Relaxed structures: TiMn2

Biaxial strain was applied to TiMn2 in the (0001) plane. Positive strain is tensile. The atoms and the rest of the lattice relaxed, so that the only stress is the imposed one.

TiMn2 (P63/mmc), -2% biaxial strain in the (0001) plane, relaxed in PBEsol (VASP):
{"group": "P6_3/mmc", "cell": {"a": 4.579, "c": 7.877}, "sites": [["Mn", "2a", 0, 0, 0], ["Mn", "6h", 0.1715, 0.343, 0.75], ["Ti", "4f", "1/3", "2/3", 0.0636]]}

TiMn2 (P63/mmc), -1% biaxial strain in the (0001) plane, relaxed in PBEsol (VASP):
{"group": "P6_3/mmc", "cell": {"a": 4.626, "c": 7.796}, "sites": [["Mn", "2a", 0, 0, 0], ["Mn", "6h", 0.1718, 0.3437, 0.75], ["Ti", "4f", "1/3", "2/3", 0.0633]]}

TiMn2 (P63/mmc), +1% biaxial strain in the (0001) plane, relaxed in PBEsol (VASP):
{"group": "P6_3/mmc", "cell": {"a": 4.719, "c": 7.647}, "sites": [["Mn", "2a", 0, 0, 0], ["Mn", "6h", 0.1722, 0.3445, 0.75], ["Ti", "4f", "1/3", "2/3", 0.0625]]}

TiMn2 (P63/mmc), +2% biaxial strain in the (0001) plane, relaxed in PBEsol (VASP):
{"group": "P6_3/mmc", "cell": {"a": 4.766, "c": 7.574}, "sites": [["Mn", "2a", 0, 0, 0], ["Mn", "6h", 0.1724, 0.3447, 0.75], ["Ti", "4f", "1/3", "2/3", 0.062]]}

TiMn2 (P63/mmc), +2% biaxial strain in the (0001) plane, other dimensions held, relaxed in PBEsol (VASP):
{"group": "P6_3/mmc", "cell": {"a": 4.766, "c": 7.72}, "sites": [["Mn", "2a", 0, 0, 0], ["Mn", "6h", 0.1723, 0.3446, 0.75], ["Ti", "4f", "1/3", "2/3", 0.0625]]}
